Relaxed structures: Al5PAs3Sb

Films of Al5PAs3Sb with (11-20) faces were cut to different thicknesses. Each has the bulk's composition, and bare surfaces. Indices refer to the conventional cell of the ordered crystal (R3m). The in-plane lattice was held at the bulk's, and all atoms relaxed.

Al5PAs3Sb (R3m), relaxed in PBE (VASP):
{"group": "R3m", "cell": {"a": 4.09, "c": 50.17}, "sites": [["Al", "3a", 0, 0, 0.2002], ["Al", "3a", 0, 0, 0.397], ["Al", "3a", 0, 0, 0.5992], ["Al", "3a", 0, 0, 0.8051], ["Al", "3a", 0, 0, 0.9982], ["As", "3a", 0, 0, 0.3476], ["As", "3a", 0, 0, 0.5497], ["As", "3a", 0, 0, 0.9487], ["P", "3a", 0, 0, 0.1526], ["Sb", "3a", 0, 0, 0.7517]]}

The (11-20) surface of Al5PAs3Sb (R3m), 4.1 Å film, relaxed in PBE (VASP):
20
Lattice="16.8894 -0.0018 0 -0.9898 7.015 0 0 0 15.0445" pbc="T T F"
Sb 11.755 5.385 5.984
As 15.775 1.304 6.287
As 1.837 4.087 6.302
As 4.806 6.845 6.307
P 8.73 2.528 6.501
Al 9.506 4.619 7.239
Al 13.644 0.551 7.263
Al 6.621 1.913 7.306
Al -0.303 3.402 7.293
Al 2.656 6.185 7.288
Al 6.126 5.421 7.738
Al 10.001 1.112 7.806
Al 3.151 2.677 7.756
Al 13.149 4.059 7.782
Al -0.798 6.91 7.752
P 8.235 6.036 8.543
As 2.332 0.58 8.742
As 5.301 3.338 8.738
As 15.28 4.812 8.758
Sb 12.25 1.878 9.061

The (11-20) surface of Al5PAs3Sb (R3m), 6.1 Å film, relaxed in PBE (VASP):
30
Lattice="16.8894 -0.0018 0 -0.9898 7.015 0 0 0 17.089" pbc="T T F"
Sb 11.882 5.16 6.027
As 16.037 1.064 6.293
As 2.028 3.879 6.304
As 5.015 6.649 6.308
P 8.805 2.461 6.449
Al 13.688 0.555 6.784
Al -0.283 3.366 6.937
Al 2.696 6.156 6.939
Al 6.59 1.926 6.953
Al 9.402 4.687 6.958
Al 16.791 0.216 8.545
As 2.398 0.527 8.545
Al 9.546 1.521 8.545
Sb 12.225 1.9 8.545
Al 2.813 3.017 8.545
As 5.303 3.322 8.545
Al 12.788 4.515 8.545
As 15.305 4.754 8.545
Al 5.831 5.79 8.545
P 8.242 6.08 8.545
Al 6.59 1.926 10.136
Al 9.402 4.687 10.131
Al -0.283 3.366 10.152
Al 2.696 6.156 10.15
Al 13.688 0.555 10.305
P 8.805 2.461 10.64
As 16.037 1.064 10.796
As 2.028 3.879 10.785
As 5.015 6.649 10.781
Sb 11.882 5.16 11.062

The (11-20) surface of Al5PAs3Sb (R3m), 8.2 Å film, relaxed in PBE (VASP):
40
Lattice="16.8894 -0.0018 0 -0.9898 7.015 0 0 0 19.1335" pbc="T T F"
Sb 11.847 5.18 5.873
As 16.028 1.064 6.274
As 2.069 3.871 6.301
As 4.99 6.669 6.302
P 8.827 2.446 6.525
Al 13.71 0.473 6.854
Al -0.202 3.311 7.042
Al 6.635 1.881 7.099
Al 9.488 4.645 7.087
Al 2.724 6.112 7.071
Al 12.9 4.402 8.242
Al 16.816 0.14 8.439
Al 2.897 2.942 8.448
Al 5.882 5.724 8.42
Al 9.63 1.438 8.514
As 2.403 0.486 8.61
Sb 12.294 1.839 8.615
As 5.365 3.28 8.638
As 15.365 4.694 8.574
P 8.268 6.026 8.591
P 8.763 2.518 10.542
As 1.908 3.994 10.523
Sb 11.8 5.347 10.518
As 4.87 6.788 10.496
As 15.86 1.186 10.559
Al 9.135 4.946 10.62
Al 6.377 2.217 10.713
Al 16.321 3.648 10.695
Al 2.402 6.449 10.686
Al 13.395 0.894 10.892
Al 9.983 1.137 12.047
Al 6.14 5.388 12.035
Al 3.219 2.605 12.062
Al -0.697 6.819 12.091
Al 13.216 3.981 12.28
P 8.332 5.954 12.609
As 2.564 0.364 12.833
As 5.485 3.161 12.832
As 15.533 4.572 12.859
Sb 12.342 1.672 13.261
